Lu2O2Se (P63/mmc)

The starting structure is a calculated one from the Alexandria database (agm002228325).

How was it computed?
Our DFT code relaxed the cell in HSE06, with our DFT code's soft PAW datasets, plane waves to 420 eV, Gaussian smearing of 0.02 eV. A copy was also relaxed with r2SCAN (our DFT code) and the machine-learned potential MACE-MPA-0.

Computing times, on virtual CPUs of a shared AMD EPYC server
Method | k-points | One run
HSE06 (our DFT code) | 8×8×2 | 32 s on 4 CPUs
r2SCAN (our DFT code) | 8×8×2 | 41 s on 1 CPU
SCAN+rVV10 (VASP) | 8×8×2 | not given
r2SCAN+D3(BJ) (our DFT code) | 8×8×2 | 21 s on 1 CPU
MACE-MPA-0 | n/a | under 1 s on 1 CPU
One run is the wall time to compute the 10-atom cell from scratch, at fixed geometry with those k-points, plus any analysis of its bands, orbitals and charges, which differs between methods.

Where are the atoms?
data_Lu2O2Se
_symmetry_space_group_name_H-M 'P63/mmc'
_symmetry_Int_Tables_number 194
_cell_length_a 3.749
_cell_length_b 3.749
_cell_length_c 13.436
_cell_angle_alpha 90
_cell_angle_beta 90
_cell_angle_gamma 120
loop_
_atom_site_label
_atom_site_fract_x
_atom_site_fract_y
_atom_site_fract_z
O1 0.6667 0.3333 0.0631
Se1 0 0 0.25
Lu1 0.3333 0.6667 0.1039

Lu has 4 O at 2.23 to 2.24 and 3 Se at 2.92 Å.

What does the calculation predict?
Band gap (eV): HSE06 gives 2.95, r2SCAN gives 2.46
Formation energy (eV/atom): HSE06 gives −3.229, r2SCAN gives −3.364, MACE-MPA-0 gives −3.261
Volume per atom (Å³): HSE06 gives 16.36, r2SCAN gives 16.21, MACE-MPA-0 gives 16.12
Bulk modulus (GPa): MACE-MPA-0 gives 120
Harmonic-mean electron mass (m_e): r2SCAN gives 0.420
Harmonic-mean hole mass (m_e): r2SCAN gives 0.67

In HSE06 the gap is direct.

What has been measured?
A sample of this composition has been made, with a cell that fits P-3m1 (Wang et al., 2026).

What is known of its stability?
At 0 K, PBEsol in our DFT code finds no imaginary vibration at the zone centre.